Relaxed structures: Ga2Al4N5As

One point defect at a time was put into Ga2Al4N5As: N vacancy (site 3 of 5); Al-on-Ga antisite (next to 4 N). The perfect cell has 24 atoms. Its lattice was held, and the atoms relaxed.

Ga2Al4N5As (Cm), relaxed in r2SCAN:
{"group": "Cm", "cell": {"a": 17.228, "b": 3.26, "c": 5.266, "beta": 90.42}, "sites": [["Al", "2a", 0.0529, 0.5, 0.512], ["Al", "2a", 0.0902, 0, 0.0191], ["Al", "2a", 0.2988, 0.5, 0.0196], ["Al", "2a", 0.4457, 0, 0.0115], ["As", "2a", 0.2175, 0, 0.8704], ["Ga", "2a", 0.2219, 0, 0.4295], ["Ga", "2a", 0.3928, 0.5, 0.512], ["N", "2a", 0.0471, 0.5, 0.8835], ["N", "2a", 0.1003, 0, 0.3796], ["N", "2a", 0.2866, 0.5, 0.3681], ["N", "2a", 0.399, 0.5, 0.8932], ["N", "2a", 0.4469, 0, 0.3815]]}

Ga2Al4N5As (Cm), relaxed in PBEsol:
{"group": "Cm", "cell": {"a": 17.3, "b": 3.246, "c": 5.277, "beta": 90.51}, "sites": [["Al", "2a", 0.0529, 0.5, 0.513], ["Al", "2a", 0.0895, 0, 0.0212], ["Al", "2a", 0.2997, 0.5, 0.0207], ["Al", "2a", 0.4458, 0, 0.0125], ["As", "2a", 0.2165, 0, 0.8682], ["Ga", "2a", 0.2217, 0, 0.4253], ["Ga", "2a", 0.3931, 0.5, 0.512], ["N", "2a", 0.0469, 0.5, 0.8836], ["N", "2a", 0.1004, 0, 0.3808], ["N", "2a", 0.2869, 0.5, 0.3692], ["N", "2a", 0.3992, 0.5, 0.8918], ["N", "2a", 0.4471, 0, 0.3818]]}

A neutral N vacancy (site 3 of 5) in Ga2Al4N5As (Cm), 24-atom cell, relaxed in r2SCAN:
23
Lattice="-0.0191 -3.2597 5.2661 0.0191 -3.2597 -5.2661 8.614 1.6299 -0.0314" pbc="T T T"
N 1.729 -3.26 -4.677
Al 7.723 -3.274 -2.701
Ga 1.839 -3.265 -2.629
Ga 4.906 -1.626 -2.184
N 0.894 -4.944 -2.006
N 0.912 -1.578 -2.005
N 6.973 -1.607 -2.006
Al 3.359 -3.259 -0.531
Al 0.921 -4.898 -0.064
Al 7.057 -4.897 -0.103
Al 0.919 -1.622 -0.058
Al 7.065 -1.623 -0.107
Al 3.417 0.003 -0.106
N 1.75 -3.259 0.51
N 7.784 -3.258 0.595
N 7.777 -0.002 0.613
As 4.799 -4.812 0.676
As 4.801 -1.703 0.664
Ga 1.874 -3.259 2.527
Al 7.731 -3.248 2.55
Ga 4.869 -1.631 3.073
N 3.694 -3.257 3.339
N 6.91 -1.654 3.263

A neutral N vacancy (site 3 of 5) in Ga2Al4N5As (Cm), 24-atom cell, relaxed in PBEsol:
23
Lattice="-0.0236 -3.2462 5.2765 0.0236 -3.2462 -5.2765 8.6497 1.6231 -0.0387" pbc="T T T"
N 1.74 -3.247 -4.678
Al 7.755 -3.26 -2.718
Ga 1.845 -3.251 -2.645
Ga 4.921 -1.631 -2.177
N 0.901 -4.923 -2.014
N 0.919 -1.572 -2.013
N 6.999 -1.603 -2.021
Al 3.364 -3.246 -0.544
Al 0.927 -4.876 -0.068
Al 7.089 -4.876 -0.116
Al 0.924 -1.617 -0.063
Al 7.097 -1.617 -0.12
Al 3.429 0.004 -0.106
N 1.762 -3.246 0.517
N 7.82 -3.244 0.589
N 7.813 -0.002 0.606
As 4.827 -4.782 0.684
As 4.828 -1.704 0.671
Ga 1.884 -3.245 2.529
Al 7.757 -3.234 2.543
Ga 4.88 -1.616 3.09
N 3.702 -3.244 3.342
N 6.93 -1.645 3.259

A neutral Al-on-Ga antisite (next to 4 N) in Ga2Al4N5As (Cm), 24-atom cell, relaxed in r2SCAN:
24
Lattice="-0.0191 -3.2597 5.2661 0.0191 -3.2597 -5.2661 8.614 1.6299 -0.0314" pbc="T T T"
N 1.759 -3.26 -4.658
Al 1.849 -3.26 -2.693
Al 7.721 -3.257 -2.724
Ga 4.785 -1.631 -2.285
N 0.945 -4.856 -2.022
N 3.636 -3.258 -1.979
N 0.944 -1.664 -2.022
N 6.888 -1.631 -2.028
Al 0.942 -4.891 -0.061
Al 7.061 -4.89 -0.13
Al 3.462 -3.258 -0.135
Al 0.941 -1.628 -0.061
Al 7.061 -1.63 -0.13
Al 3.461 -0.002 -0.098
N 1.742 -3.26 0.56
N 7.804 -3.26 0.581
N 7.803 0 0.581
As 4.864 -4.884 0.656
As 4.866 -1.636 0.662
Al 7.7 -3.263 2.542
Ga 1.838 -3.26 2.564
Ga 4.766 -1.628 2.986
N 6.882 -1.629 3.238
N 3.657 -3.261 3.327

A neutral Al-on-Ga antisite (next to 4 N) in Ga2Al4N5As (Cm), 24-atom cell, relaxed in PBEsol:
24
Lattice="-0.0236 -3.2462 5.2765 0.0236 -3.2462 -5.2765 8.6497 1.6231 -0.0387" pbc="T T T"
N 1.766 -3.247 -4.663
Al 1.855 -3.246 -2.7
Al 7.755 -3.244 -2.741
Ga 4.811 -1.625 -2.27
N 0.947 -4.837 -2.027
N 3.65 -3.245 -1.993
N 0.945 -1.656 -2.027
N 6.917 -1.625 -2.044
Al 0.944 -4.871 -0.067
Al 7.101 -4.869 -0.147
Al 3.462 -3.244 -0.145
Al 0.943 -1.621 -0.067
Al 7.103 -1.623 -0.147
Al 3.46 -0.002 -0.106
N 1.745 -3.246 0.566
N 7.839 -3.247 0.575
N 7.838 0 0.575
As 4.899 -4.863 0.665
As 4.902 -1.63 0.672
Al 7.729 -3.249 2.535
Ga 1.84 -3.246 2.568
Ga 4.788 -1.621 3.011
N 6.907 -1.622 3.233
N 3.665 -3.247 3.326
